Relaxed structures: CH6BF4N3

Hydrostatic pressure was applied to CH6BF4N3. The atoms and the lattice relaxed at each pressure.

CH6BF4N3 (R3m), relaxed in HSE06+D3 (VASP):
{"group": "R3m", "cell": {"a": 7.373, "c": 8.585}, "sites": [["B", "3a", 0, 0, 0.19], ["C", "3a", 0, 0, 0.5996], ["F", "3a", 0, 0, 0.0288], ["F", "9b", 0.2068, 0.1034, 0.2472], ["H", "18c", 0.0278, 0.2896, 0.6008], ["N", "9b", 0.1039, 0.2078, 0.5993]]}

CH6BF4N3 (R3m), relaxed in rVV10 (our DFT code):
{"group": "R3m", "cell": {"a": 7.39, "c": 8.514}, "sites": [["B", "3a", 0, 0, 0.1885], ["C", "3a", 0, 0, 0.5998], ["F", "3a", 0, 0, 0.0241], ["F", "9b", 0.209, 0.1045, 0.2471], ["H", "18c", 0.0279, 0.2917, 0.6018], ["N", "9b", 0.1048, 0.2095, 0.5993]]}

CH6BF4N3 (R3m), relaxed in r2SCAN+D3(BJ) (our DFT code):
{"group": "R3m", "cell": {"a": 7.365, "c": 8.415}, "sites": [["B", "3a", 0, 0, 0.1876], ["C", "3a", 0, 0, 0.5999], ["F", "3a", 0, 0, 0.0231], ["F", "9b", 0.2069, 0.1035, 0.2459], ["H", "18c", 0.0276, 0.2899, 0.6028], ["N", "9b", 0.1042, 0.2084, 0.5993]]}

CH6BF4N3 (R3m), at 2 GPa, relaxed in HSE06+D3 (VASP):
{"group": "R3m", "cell": {"a": 7.286, "c": 7.984}, "sites": [["B", "3a", 0, 0, 0.1857], ["C", "3a", 0, 0, 0.6021], ["F", "3a", 0, 0, 0.0125], ["F", "9b", 0.2088, 0.1044, 0.2471], ["H", "18c", 0.0279, 0.2924, 0.6028], ["N", "9b", 0.1049, 0.2098, 0.6014]]}

CH6BF4N3 (R3m), at 2 GPa, relaxed in rVV10 (our DFT code):
{"group": "R3m", "cell": {"a": 7.312, "c": 7.924}, "sites": [["B", "3a", 0, 0, 0.1842], ["C", "3a", 0, 0, 0.6021], ["F", "3a", 0, 0, 0.0077], ["F", "9b", 0.2107, 0.1054, 0.2471], ["H", "18c", 0.0279, 0.2941, 0.6042], ["N", "9b", 0.1057, 0.2113, 0.6009]]}

CH6BF4N3 (R3m), at 2 GPa, relaxed in r2SCAN+D3(BJ) (our DFT code):
{"group": "R3m", "cell": {"a": 7.281, "c": 7.836}, "sites": [["B", "3a", 0, 0, 0.1834], ["C", "3a", 0, 0, 0.6018], ["F", "3a", 0, 0, 0.0069], ["F", "9b", 0.2089, 0.1044, 0.2458], ["H", "18c", 0.0277, 0.2926, 0.6053], ["N", "9b", 0.1052, 0.2104, 0.6005]]}

CH6BF4N3 (R3m), at 4 GPa, relaxed in HSE06+D3 (VASP):
{"group": "R3m", "cell": {"a": 7.215, "c": 7.684}, "sites": [["B", "3a", 0, 0, 0.1841], ["C", "3a", 0, 0, 0.6032], ["F", "3a", 0, 0, 0.0044], ["F", "9b", 0.2104, 0.1052, 0.2479], ["H", "18c", 0.028, 0.2946, 0.6036], ["N", "9b", 0.1058, 0.2115, 0.6021]]}

CH6BF4N3 (R3m), at 4 GPa, relaxed in rVV10 (our DFT code):
{"group": "R3m", "cell": {"a": 7.249, "c": 7.632}, "sites": [["B", "3a", 0, 0, 0.1824], ["C", "3a", 0, 0, 0.6029], ["F", "3a", 0, 0, 0.9994], ["F", "9b", 0.2122, 0.1061, 0.2475], ["H", "18c", 0.0279, 0.2961, 0.6054], ["N", "9b", 0.1064, 0.2128, 0.601]]}

CH6BF4N3 (R3m), at 4 GPa, relaxed in r2SCAN+D3(BJ) (our DFT code):
{"group": "R3m", "cell": {"a": 7.213, "c": 7.553}, "sites": [["B", "3a", 0, 0, 0.1815], ["C", "3a", 0, 0, 0.6025], ["F", "3a", 0, 0, 0.9986], ["F", "9b", 0.2104, 0.1052, 0.2461], ["H", "18c", 0.0277, 0.2947, 0.6067], ["N", "9b", 0.106, 0.212, 0.6005]]}

CH6BF4N3 (R3m), at 6 GPa, relaxed in HSE06+D3 (VASP):
{"group": "R3m", "cell": {"a": 7.156, "c": 7.482}, "sites": [["B", "3a", 0, 0, 0.1833], ["C", "3a", 0, 0, 0.6037], ["F", "3a", 0, 0, 0.999], ["F", "9b", 0.2118, 0.1059, 0.2487], ["H", "18c", 0.028, 0.2965, 0.604], ["N", "9b", 0.1065, 0.213, 0.6023]]}

CH6BF4N3 (R3m), at 6 GPa, relaxed in rVV10 (our DFT code):
{"group": "R3m", "cell": {"a": 7.194, "c": 7.439}, "sites": [["B", "3a", 0, 0, 0.1814], ["C", "3a", 0, 0, 0.6033], ["F", "3a", 0, 0, 0.9939], ["F", "9b", 0.2134, 0.1067, 0.2481], ["H", "18c", 0.0279, 0.2978, 0.6062], ["N", "9b", 0.107, 0.2141, 0.6009]]}

CH6BF4N3 (R3m), at 6 GPa, relaxed in r2SCAN+D3(BJ) (our DFT code):
{"group": "R3m", "cell": {"a": 7.156, "c": 7.366}, "sites": [["B", "3a", 0, 0, 0.1804], ["C", "3a", 0, 0, 0.6027], ["F", "3a", 0, 0, 0.9931], ["F", "9b", 0.2118, 0.1059, 0.2466], ["H", "18c", 0.0277, 0.2965, 0.6077], ["N", "9b", 0.1067, 0.2134, 0.6002]]}
